Trigonal Sc5NiN6 from first principles

This crystal was modelled from Sc5TiN6 (P-3m1; itself made from ScN by substitution) by replacing Ti by Ni.

Structure relaxed by PBEsol in the program Quantum ESPRESSO. Also run on that structure: r2SCAN (VASP). Relaxed separately: the machine-learned potential PET-OMat-S and PBE (VASP).

Computing times, on virtual CPUs of a shared server
Method | k-points | One run
PBEsol (Quantum ESPRESSO) | 12×12×2 | 4.1 min on 8 CPUs
PBE (VASP) | 12×12×2 | not given
r2SCAN (VASP) | 12×12×2 | not given
PET-OMat-S | n/a | under 1 s on 1 CPU
One run is the wall time to compute the 12-atom cell from scratch, at fixed geometry with those k-points, plus any analysis of its bands, orbitals and charges, which differs between methods.

The density of states is a broadened average over interpolated bands, and can be 20% or more from the value at the Fermi level itself. The orbitals' densities at the program's own Fermi level add up to more than the PBEsol density of states. Two such values in three are over 10% too low, and some by half. The spins were started parallel, and another order may lie lower.

Formation energy (eV/atom): PBEsol gives −1.645, PET-OMat-S gives −1.516, PBE gives −1.460
Spin moment per atom (μB): PBEsol gives 0.08, r2SCAN gives 0.08, PBE gives 0.08
Volume per atom (Å³): PBEsol gives 10.52, PET-OMat-S gives 10.93, PBE gives 10.93
Density of states within 0.4 eV of E_F (states/eV per atom): PBEsol gives 0.27, r2SCAN gives 0.22, PBE gives 0.25

It has no band gap in PBEsol, and the states at the Fermi level are mainly N p and Ni d.

At 0 K, PET-OMat-S finds it unstable against strain.

The crystal is trigonal, P-3m1 (No. 164), with a = 3.137 Å, c = 14.811 Å. Its sites are N 2c (0, 0, 0.2380), 2d (2/3, 1/3, 0.0673), 2d (1/3, 2/3, 0.4126); Sc 2d (2/3, 1/3, 0.3257), 2d (1/3, 2/3, 0.1507), 1b (0, 0, 1/2); Ni 1a (0, 0, 0).